Relaxed structures: Ba7Y3O2

In Ba7Y3O2, every O atom was replaced by C or S. Each began in the structure of Ba7Y3O2, and the atoms and the lattice relaxed within its symmetry.

Ba7Y3C2 (Cmmm), held on the lattice of Ba7Y3O2, relaxed in PBEsol:
{"group": "Cmmm", "cell": {"a": 5.437, "b": 27.968, "c": 5.576}, "sites": [["Ba", "2a", 0, 0, 0], ["Ba", "4i", 0, 0.2052, 0], ["Ba", "4i", 0, 0.4009, 0], ["Ba", "4j", 0, 0.1051, 0.5], ["C", "4i", 0, 0.1143, 0], ["Y", "2c", 0, 0.5, 0.5], ["Y", "4j", 0, 0.2904, 0.5]]}
